Relaxed structures: AgZn2AlSe4

In AgZn2AlSe4, a fraction x of the Ag atoms was replaced by Cu. Every composition used one cell of 16 atoms with 2 of these sites, and the atoms and the lattice relaxed.

AgZn2AlSe4 (Pm), relaxed in HSE06 (VASP):
{"group": "Pm", "cell": {"a": 6.769, "b": 4.007, "c": 7.139, "beta": 90.27}, "sites": [["Ag", "1b", 0.9845, 0.5, 0.004], ["Al", "1a", 0.4835, 0, 0.1803], ["Se", "1a", 0.1405, 0, 0.1862], ["Se", "1a", 0.633, 0, 0.4948], ["Se", "1b", 0.1237, 0.5, 0.6658], ["Se", "1b", 0.5977, 0.5, 0.0074], ["Zn", "1a", 0.0213, 0, 0.5015], ["Zn", "1b", 0.4803, 0.5, 0.6563]]}

AgZn2AlSe4 (Pm), relaxed in r2SCAN (VASP):
{"group": "Pm", "cell": {"a": 6.742, "b": 3.986, "c": 7.103, "beta": 90.31}, "sites": [["Ag", "1b", 0.9823, 0.5, 0.0038], ["Al", "1a", 0.4839, 0, 0.1797], ["Se", "1a", 0.1398, 0, 0.1873], ["Se", "1a", 0.6348, 0, 0.4958], ["Se", "1b", 0.1248, 0.5, 0.6663], ["Se", "1b", 0.5977, 0.5, 0.0049], ["Zn", "1a", 0.02, 0, 0.5027], ["Zn", "1b", 0.4811, 0.5, 0.6556]]}

CuAgZn4Al2Se8 (Cm), relaxed in PBEsol (VASP):
{"group": "Cm", "cell": {"a": 13.174, "b": 7.942, "c": 9.565, "beta": 133.47}, "sites": [["Ag", "2a", 0.4891, 0, 0.9837], ["Al", "4b", 0.1544, 0.25, 0.8253], ["Cu", "2a", 0.4948, 0.5, 0.9971], ["Se", "2a", 0.2149, 0, 0.3216], ["Se", "2a", 0.2274, 0.5, 0.3303], ["Se", "2a", 0.3025, 0, 0.9993], ["Se", "2a", 0.3103, 0.5, 0.9949], ["Se", "4b", 0.0662, 0.2521, 0.5017], ["Se", "4b", 0.4767, 0.2656, 0.8258], ["Zn", "2a", 0.4064, 0, 0.3404], ["Zn", "2a", 0.4125, 0.5, 0.3384], ["Zn", "4b", 0.2578, 0.251, 0.4981]]}

CuAgZn4Al2Se8 (Cm), relaxed in r2SCAN (VASP):
{"group": "Cm", "cell": {"a": 13.266, "b": 7.966, "c": 9.622, "beta": 133.47}, "sites": [["Ag", "2a", 0.4885, 0, 0.9864], ["Al", "4b", 0.1542, 0.2502, 0.8247], ["Cu", "2a", 0.4947, 0.5, 0.9959], ["Se", "2a", 0.2155, 0, 0.3221], ["Se", "2a", 0.2297, 0.5, 0.3328], ["Se", "2a", 0.2991, 0, 0.9972], ["Se", "2a", 0.3079, 0.5, 0.9925], ["Se", "4b", 0.0668, 0.2523, 0.5036], ["Se", "4b", 0.4778, 0.2643, 0.8237], ["Zn", "2a", 0.4061, 0, 0.3405], ["Zn", "2a", 0.4132, 0.5, 0.3393], ["Zn", "4b", 0.258, 0.2509, 0.4984]]}

CuZn2AlSe4 (Pm), relaxed in HSE06 (VASP):
{"group": "Pm", "cell": {"a": 6.57, "b": 3.973, "c": 6.936, "beta": 90.04}, "sites": [["Al", "1b", 0.4828, 0.5, 0.1734], ["Cu", "1a", 0.0002, 0, 0.0095], ["Se", "1a", 0.1121, 0, 0.6778], ["Se", "1a", 0.6224, 0, 0.0087], ["Se", "1b", 0.1258, 0.5, 0.1658], ["Se", "1b", 0.6254, 0.5, 0.4963], ["Zn", "1a", 0.478, 0, 0.666], ["Zn", "1b", 0.0178, 0.5, 0.4988]]}

CuZn2AlSe4 (Pm), relaxed in PBEsol (VASP):
{"group": "Pm", "cell": {"a": 6.504, "b": 3.94, "c": 6.856, "beta": 90.03}, "sites": [["Al", "1a", 0.4827, 0, 0.1725], ["Cu", "1b", 0.9987, 0.5, 0.0099], ["Se", "1a", 0.1199, 0, 0.163], ["Se", "1a", 0.6277, 0, 0.4994], ["Se", "1b", 0.1114, 0.5, 0.6805], ["Se", "1b", 0.6281, 0.5, 0.0052], ["Zn", "1a", 0.0175, 0, 0.4995], ["Zn", "1b", 0.4785, 0.5, 0.6662]]}

CuZn2AlSe4 (Pm), relaxed in r2SCAN (VASP):
{"group": "Pm", "cell": {"a": 6.539, "b": 3.954, "c": 6.894, "beta": 90.04}, "sites": [["Al", "1b", 0.4831, 0.5, 0.1728], ["Cu", "1a", 0.9982, 0, 0.0095], ["Se", "1a", 0.1123, 0, 0.6792], ["Se", "1a", 0.625, 0, 0.0071], ["Se", "1b", 0.1237, 0.5, 0.1647], ["Se", "1b", 0.6264, 0.5, 0.4976], ["Zn", "1a", 0.4784, 0, 0.666], ["Zn", "1b", 0.0174, 0.5, 0.4993]]}
